TiTaCo4Pt2 (Pmm2)

The starting structure is that of TiCo3 (Pm-3m), with 1/3 of the Co replaced by Pt and 1/2 of the Ti replaced by Ta in one ordered arrangement.

PBEsol: plane-wave DFT (VASP), gave the structure
PET-OMat-S: machine-learned potential, relaxed for itself

Computing times, on virtual CPUs of a shared AMD EPYC server
Method | k-points | One run
PBEsol (VASP) | 9×9×5 | not given
r2SCAN (our DFT code) | 9×9×5 | 3.2 min on 1 CPU
PET-OMat-S | n/a | under 1 s on 1 CPU
PBEsol+DMFT (w2dynamics) | 10×10×6 | not given
One run is the wall time to compute the 8-atom cell from scratch, at fixed geometry with those k-points, plus any analysis of its bands, orbitals and charges, which differs between methods. DMFT's k-points and times are for primitive cells, which can have fewer atoms, and one run covers its bands and all the iterations of its loop.

The anisotropy is the energy with the spins across an axis, as a mean over such directions, less that with them along it. Here that axis is the orthorhombic axis of 7.21 Å. It is the spin-orbit part alone, with no dipolar or shape energy, for a perfectly ordered crystal at 0 K, from the magnetic force theorem on a finer k-mesh than the one listed (in the first method, 17×17×9). In tests on 17 metals, PBEsol gave the measured sign for 16, but came within a factor of two for only 10. Bulk TiTaCo4Pt2 was computed with parallel spins. At its relaxed geometry under PBEsol, one antiparallel start ends within 15 meV per magnetic atom, so the true order is left open.

Property | Method and value
Formation energy (eV/atom) | PBEsol gives −0.459, PET-OMat-S gives −0.432
Spin moment per atom (μB) | PBEsol gives 0.31
Volume per atom (Å³) | PBEsol gives 12.68, PET-OMat-S gives 13.16
Magnetocrystalline anisotropy (positive for an easy axis), in meV/atom | PBEsol gives −0.141

It has no band gap in PBEsol, and the states at the Fermi level are mainly Co d. LDA in our DFT code disagrees on the spin moment per atom, giving 0.00 μB. The hybrid HSE06 in our DFT code has no result, as its electronic state failed the program's own checks. The hybrid HSEsol in our DFT code has no result, as its electronic state failed the program's own checks. Dynamical mean-field theory (PBEsol+DMFT in w2dynamics; U = 7.3 eV and J = 0.88 eV on Co d; U = 3.7 eV and J = 0.57 eV on Ti d) describes the paramagnet at 600 K. Such results depend on U and J. The paramagnet is a Fermi liquid. It has a mass enhancement of 1.6 and no large unscreened d moment.

At 0 K, PBEsol in our DFT code finds no imaginary vibration at the zone centre.

The crystal is orthorhombic (Pmm2). Its primitive cell in JSON:
{"lattice_angstrom": [[3.7674, 0.0, 0.0], [0.0, 3.7334, 0.0], [0.0, 0.0, 7.2141]], "species": ["Ti", "Co", "Co", "Co", "Co", "Ta", "Pt", "Pt"], "fractional": [[0.0, 0.0, 0.4876], [0.5, 0.0, 0.2606], [0.0, 0.5, 0.2602], [0.5, 0.5, 0.4898], [0.0, 0.5, 0.7407], [0.0, 0.0, 0.0147], [0.5, 0.5, 0.0098], [0.5, 0.0, 0.7365]]}